Relaxed structures: K2Pd3Se4

One point defect at a time was put into K2Pd3Se4: K vacancy; Pd-on-Se antisite; He interstitial. The perfect cell has 36 atoms. Its lattice was held, and the atoms relaxed.

K2Pd3Se4 (Fddd), relaxed in r2SCAN:
{"group": "Fddd", "origin": 2, "cell": {"a": 6.354, "b": 11.021, "c": 26.567}, "sites": [["K", "16g", 0.125, 0.125, 0.0508], ["Pd", "8b", 0.125, 0.125, 0.625], ["Pd", "16g", 0.125, 0.125, 0.3759], ["Se", "32h", 0.1188, 0.2918, 0.5628]]}

K2Pd3Se4 (Fddd), relaxed in PBEsol:
{"group": "Fddd", "origin": 2, "cell": {"a": 6.3, "b": 10.936, "c": 25.953}, "sites": [["K", "16g", 0.125, 0.125, 0.0519], ["Pd", "8b", 0.125, 0.125, 0.625], ["Pd", "16g", 0.125, 0.125, 0.3759], ["Se", "32h", 0.1197, 0.2915, 0.5617]]}

K2Pd3Se4 (Fddd), relaxed in r2SCAN+D3(BJ)-ATM:
{"group": "Fddd", "origin": 2, "cell": {"a": 6.331, "b": 10.912, "c": 26.05}, "sites": [["K", "16g", 0.125, 0.125, 0.0511], ["Pd", "8b", 0.125, 0.125, 0.625], ["Pd", "16g", 0.125, 0.125, 0.3759], ["Se", "32h", 0.1187, 0.2922, 0.5613]]}

A neutral K vacancy in K2Pd3Se4 (Fddd), 36-atom cell, relaxed in r2SCAN:
35
Lattice="6.3543 0 0 -3.1772 -5.5103 0 0 0 -26.5666" pbc="T T T"
Se -0.042 -3.673 -24.94
Se 3.219 -1.837 -24.94
K 0 0 -24.623
K -1.589 -2.755 -21.913
Se 1.629 -4.593 -21.588
Se 1.548 -0.917 -21.588
Pd 3.177 0 -19.959
Pd 1.589 -2.755 -19.933
Pd 0 0 -19.909
Se 1.547 -4.595 -18.281
Se 1.63 -0.915 -18.281
K -1.589 -2.755 -17.951
K 3.177 0 -15.191
Se 3.21 -3.666 -14.957
Se -0.032 -1.844 -14.957
Pd -1.589 -2.755 -13.271
Pd 1.589 -2.755 -13.31
Pd 0 0 -13.297
Se 3.148 -3.68 -11.651
Se 0.029 -1.831 -11.651
K 3.177 0 -11.062
Se -1.57 -4.582 -8.208
Se 4.747 -0.929 -8.208
Pd -1.589 -2.755 -6.585
Pd 0 0 -6.612
Pd 3.177 0 -6.575
K 1.589 -2.755 -5.019
Se -1.618 -4.598 -4.923
Se 4.795 -0.912 -4.923
K 0 0 -2.005
Se 0.046 -3.668 -1.682
Se 3.132 -1.843 -1.682
Pd -1.589 -2.755 -0.057
Pd 1.589 -2.755 -0.002
Pd 3.177 0 -0.034

A neutral K vacancy in K2Pd3Se4 (Fddd), 36-atom cell, relaxed in PBEsol:
35
Lattice="6.2999 0 0 -3.1499 -5.4678 0 0 0 -25.9532" pbc="T T T"
Se -0.038 -3.648 -24.36
Se 3.188 -1.82 -24.36
K 0 0 -24.094
K -1.575 -2.734 -21.375
Se 1.611 -4.555 -21.107
Se 1.539 -0.913 -21.107
Pd 1.575 -2.734 -19.462
Pd 3.15 0 -19.489
Pd 0 0 -19.437
Se 1.538 -4.557 -17.82
Se 1.612 -0.911 -17.82
K -1.575 -2.734 -17.55
K 3.15 0 -14.79
Se 3.178 -3.641 -14.606
Se -0.028 -1.826 -14.606
Pd 1.575 -2.734 -12.971
Pd 0 0 -12.957
Pd -1.575 -2.734 -12.93
Se 3.124 -3.653 -11.318
Se 0.026 -1.815 -11.318
K 3.15 0 -10.851
Se -1.563 -4.544 -8.053
Se 4.713 -0.924 -8.053
Pd 0 0 -6.463
Pd -1.575 -2.734 -6.438
Pd 3.15 0 -6.432
K 1.575 -2.734 -5.005
Se -1.595 -4.559 -4.79
Se 4.745 -0.909 -4.79
K 0 0 -1.945
Se 0.042 -3.641 -1.695
Se 3.108 -1.826 -1.695
Pd -1.575 -2.734 -0.08
Pd 3.15 0 -0.056
Pd 1.575 -2.734 -0.022

A neutral K vacancy in K2Pd3Se4 (Fddd), 36-atom cell, relaxed in r2SCAN+D3(BJ)-ATM:
35
Lattice="6.3308 0 0 -3.1654 -5.4558 0 0 0 -26.0501" pbc="T T T"
Se -0.044 -3.633 -24.436
Se 3.21 -1.822 -24.436
K 0 0 -24.156
K -1.583 -2.728 -21.48
Se 1.623 -4.552 -21.199
Se 1.542 -0.904 -21.199
Pd 3.165 0 -19.562
Pd 1.583 -2.728 -19.536
Pd 0 0 -19.512
Se 1.541 -4.555 -17.876
Se 1.625 -0.901 -17.876
K -1.583 -2.728 -17.594
K 3.165 0 -14.881
Se 3.202 -3.626 -14.664
Se -0.037 -1.83 -14.664
Pd -1.583 -2.728 -12.967
Pd 1.583 -2.728 -13.013
Pd 0 0 -12.994
Se 3.13 -3.635 -11.34
Se 0.035 -1.821 -11.34
K 3.165 0 -10.892
Se -1.563 -4.54 -8.114
Se 4.729 -0.916 -8.114
Pd -1.583 -2.728 -6.485
Pd 0 0 -6.515
Pd 3.165 0 -6.475
K 1.583 -2.728 -4.924
Se -1.613 -4.558 -4.816
Se 4.779 -0.898 -4.816
K 0 0 -1.963
Se 0.049 -3.625 -1.709
Se 3.117 -1.831 -1.709
Pd -1.583 -2.728 -0.078
Pd 3.165 0 -0.054
Pd 1.583 -2.728 -0.019

A neutral Pd-on-Se antisite in K2Pd3Se4 (Fddd), 36-atom cell, relaxed in r2SCAN (doubtful: the result may have an error that comes from the set-up or the analysis):
36
Lattice="6.3543 0 0 -3.1772 -5.5103 0 0 0 -26.5666" pbc="T T T"
Se 0.061 -3.739 -24.98
Se 3.31 -1.907 -24.974
K 0.088 -0.057 -24.655
K 4.671 -2.697 -21.874
Se 1.517 -4.521 -21.508
Se 1.445 -0.842 -21.514
Pd -0.11 -5.434 -19.878
Pd 1.479 -2.68 -19.858
Pd 3.067 -5.434 -19.836
Se 1.441 -4.515 -18.203
Se 1.51 -0.839 -18.197
K 4.632 -2.627 -17.858
K -0.3 -5.392 -15.155
Se 2.835 -3.488 -14.688
Se -0.375 -1.682 -14.707
Pd 2.818 -5.349 -13.049
Pd 1.219 -2.579 -13.035
Pd 4.415 -2.58 -13.027
K -0.313 -5.363 -11.394
Se 2.816 -3.521 -11.426
Se -0.392 -1.627 -11.31
Pd 5.196 -1.157 -8.81
Se -1.227 -4.739 -8.488
K 1.885 -2.894 -8.446
Pd 3.57 -0.19 -6.853
Pd -1.237 -2.929 -6.802
Pd 0.356 -0.161 -6.837
Se 5.144 -1.077 -5.259
Se -1.235 -4.79 -5.18
K 1.921 -2.879 -4.792
K 0.127 -0.125 -2.116
Se 0.137 -3.744 -1.718
Se 3.246 -1.909 -1.723
Pd -1.489 -2.825 -0.087
Pd 3.276 -0.069 -0.066
Pd 1.688 -2.825 -0.045

A neutral Pd-on-Se antisite in K2Pd3Se4 (Fddd), 36-atom cell, relaxed in PBEsol (doubtful: the result may have an error that comes from the set-up or the analysis):
36
Lattice="6.2999 0 0 -3.1499 -5.4678 0 0 0 -25.9532" pbc="T T T"
Se 0.044 -3.689 -24.367
Se 3.258 -1.867 -24.366
K 0.063 -0.035 -24.1
K 4.649 -2.692 -21.336
Se 1.518 -4.505 -21.054
Se 1.451 -0.861 -21.056
Pd -0.093 -5.415 -19.435
Pd 3.057 -5.415 -19.389
Pd 1.482 -2.682 -19.412
Se 1.447 -4.502 -17.769
Se 1.512 -0.859 -17.766
K 4.605 -2.634 -17.47
K -0.282 -5.347 -14.789
Se 2.823 -3.463 -14.39
Se -0.336 -1.673 -14.414
Pd 2.818 -5.315 -12.77
Pd 1.231 -2.562 -12.74
Pd 4.405 -2.563 -12.747
Se 2.832 -3.507 -11.153
K -0.276 -5.333 -11.135
Se -0.377 -1.613 -11.035
Pd 5.156 -1.158 -8.652
Se -1.258 -4.685 -8.289
K 1.844 -2.864 -8.253
Pd 0.326 -0.156 -6.652
Pd 3.524 -0.188 -6.69
Pd -1.251 -2.896 -6.617
Se 5.068 -1.061 -5.077
Se -1.225 -4.754 -5.032
K 1.879 -2.86 -4.691
K 0.11 -0.1 -2.014
Se 0.111 -3.694 -1.7
Se 3.199 -1.868 -1.701
Pd -1.497 -2.78 -0.079
Pd 3.229 -0.045 -0.056
Pd 1.653 -2.78 -0.035

A neutral Pd-on-Se antisite in K2Pd3Se4 (Fddd), 36-atom cell, relaxed in r2SCAN+D3(BJ)-ATM (doubtful: the result may have an error that comes from the set-up or the analysis):
36
Lattice="6.3308 0 0 -3.1654 -5.4558 0 0 0 -26.0501" pbc="T T T"
Se 0.048 -3.667 -24.444
Se 3.287 -1.862 -24.441
K 0.064 -0.028 -24.165
K 4.681 -2.693 -21.45
Se 1.528 -4.507 -21.14
Se 1.453 -0.856 -21.145
Pd -0.096 -5.407 -19.504
Pd 3.069 -5.408 -19.46
Pd 1.486 -2.68 -19.482
Se 1.446 -4.502 -17.82
Se 1.519 -0.854 -17.816
K 4.615 -2.641 -17.513
K -0.254 -5.325 -14.875
Se 2.874 -3.454 -14.472
Se -0.323 -1.675 -14.492
Pd 2.858 -5.302 -12.826
Pd 1.264 -2.559 -12.812
Pd 4.449 -2.562 -12.805
K -0.258 -5.321 -11.182
Se 2.856 -3.488 -11.193
Se -0.344 -1.621 -11.083
Pd 5.131 -1.141 -8.654
Se -1.276 -4.69 -8.331
K 1.818 -2.856 -8.279
Pd 0.301 -0.155 -6.673
Pd 3.507 -0.187 -6.696
Pd -1.288 -2.896 -6.638
Se 5.072 -1.057 -5.085
Se -1.28 -4.747 -5.013
K 1.858 -2.865 -4.685
K 0.127 -0.087 -2.051
Se 0.128 -3.672 -1.716
Se 3.223 -1.865 -1.719
Pd -1.494 -2.767 -0.077
Pd 3.255 -0.038 -0.056
Pd 1.672 -2.767 -0.034

A neutral He interstitial in K2Pd3Se4 (Fddd), 36-atom cell, relaxed in r2SCAN:
37
Lattice="6.3543 0 0 -3.1772 -5.5103 0 0 0 -26.5666" pbc="T T T"
Pd -1.513 -2.691 -26.554
Pd 0.075 -5.446 -26.53
Pd 1.664 -2.691 -26.504
Se 0.034 -3.612 -24.88
Se 3.293 -1.776 -24.878
K -3.115 -5.49 -24.583
K -1.564 -2.836 -21.931
Se 1.641 -4.714 -21.638
Se 1.562 -1.039 -21.639
Pd 1.601 -2.88 -19.987
Pd 0.012 -0.125 -19.963
Pd 3.19 -0.124 -20.012
Se 1.562 -4.721 -18.337
Se 1.641 -1.043 -18.337
K -1.571 -2.918 -18.058
K 3.195 -0.25 -15.374
Se 3.237 -3.935 -15.097
Se -0.008 -2.144 -15.117
Pd 1.618 -3.026 -13.469
Pd 0.024 -0.291 -13.478
Pd -1.567 -3.024 -13.427
Se 3.168 -4.009 -11.831
Se 0.064 -2.092 -11.785
K 0.023 -5.495 -11.459
He 3.145 -1.964 -9.981
K 1.349 -2.622 -8.454
Se -1.528 -4.389 -8.173
Se 4.811 -0.667 -8.143
Pd 0.036 -5.298 -6.491
Pd 3.226 -5.284 -6.513
Pd 4.796 -2.537 -6.515
Se -1.562 -4.366 -4.852
Se 4.834 -0.706 -4.861
K 1.648 -2.569 -4.569
K -3.108 -5.41 -1.903
Se 0.118 -3.605 -1.613
Se 3.211 -1.772 -1.613

A neutral He interstitial in K2Pd3Se4 (Fddd), 36-atom cell, relaxed in PBEsol:
37
Lattice="6.2999 0 0 -3.1499 -5.4678 0 0 0 -25.9532" pbc="T T T"
Pd 0.1 -5.379 -25.902
Pd -1.474 -2.646 -25.926
Pd 1.677 -2.645 -25.875
Se 0.067 -3.562 -24.261
Se 3.285 -1.733 -24.259
K -3.072 -5.434 -24.044
K -1.568 -2.831 -21.394
Se 1.592 -4.702 -21.179
Se 1.526 -1.063 -21.18
Pd 3.132 -0.151 -19.563
Pd 1.559 -2.885 -19.538
Pd -0.017 -0.15 -19.515
Se 1.524 -4.708 -17.898
Se 1.59 -1.065 -17.898
K -1.592 -2.922 -17.686
K 3.142 -0.266 -15.012
Se 3.176 -3.918 -14.809
Se -0.03 -2.137 -14.829
Pd 1.577 -3.01 -13.19
Pd -0.006 -0.301 -13.202
Pd -1.583 -3.009 -13.146
Se 3.114 -3.992 -11.56
Se 0.033 -2.082 -11.518
K -0.005 -5.456 -11.234
He 3.191 -1.968 -9.762
K 1.379 -2.585 -8.226
Se -1.494 -4.34 -7.981
Se 4.793 -0.649 -7.952
Pd 0.056 -5.244 -6.31
Pd 3.22 -5.228 -6.331
Pd 4.776 -2.503 -6.336
Se -1.522 -4.313 -4.681
Se 4.808 -0.69 -4.691
K 1.656 -2.535 -4.478
K -3.057 -5.339 -1.806
Se 0.138 -3.556 -1.589
Se 3.217 -1.731 -1.589

A neutral He interstitial in K2Pd3Se4 (Fddd), 36-atom cell, relaxed in r2SCAN+D3(BJ)-ATM:
37
Lattice="6.3308 0 0 -3.1654 -5.4558 0 0 0 -26.0501" pbc="T T T"
Pd 0.081 -5.395 -26.017
Pd -1.5 -2.667 -26.043
Pd 1.665 -2.667 -25.99
Se 0.04 -3.574 -24.36
Se 3.289 -1.765 -24.359
K -3.094 -5.433 -24.123
K -1.561 -2.815 -21.486
Se 1.635 -4.673 -21.253
Se 1.554 -1.026 -21.254
Pd 1.594 -2.853 -19.594
Pd 0.011 -0.125 -19.57
Pd 3.176 -0.125 -19.621
Se 1.553 -4.68 -17.937
Se 1.634 -1.03 -17.938
K -1.567 -2.889 -17.71
K 3.204 -0.255 -15.052
Se 3.245 -3.894 -14.828
Se 0.012 -2.133 -14.849
Pd 1.633 -2.997 -13.192
Pd 0.044 -0.293 -13.204
Pd -1.542 -2.996 -13.15
Se 3.176 -3.974 -11.548
Se 0.082 -2.076 -11.501
K 0.057 -5.45 -11.225
He 3.072 -1.93 -9.778
K 1.323 -2.589 -8.286
Se -1.54 -4.345 -8.073
Se 4.777 -0.647 -8.042
Pd 0.015 -5.242 -6.383
Pd 3.194 -5.222 -6.405
Pd 4.756 -2.505 -6.407
Se -1.576 -4.32 -4.737
Se 4.797 -0.688 -4.745
K 1.623 -2.535 -4.502
K -3.094 -5.359 -1.864
Se 0.125 -3.567 -1.625
Se 3.205 -1.761 -1.625
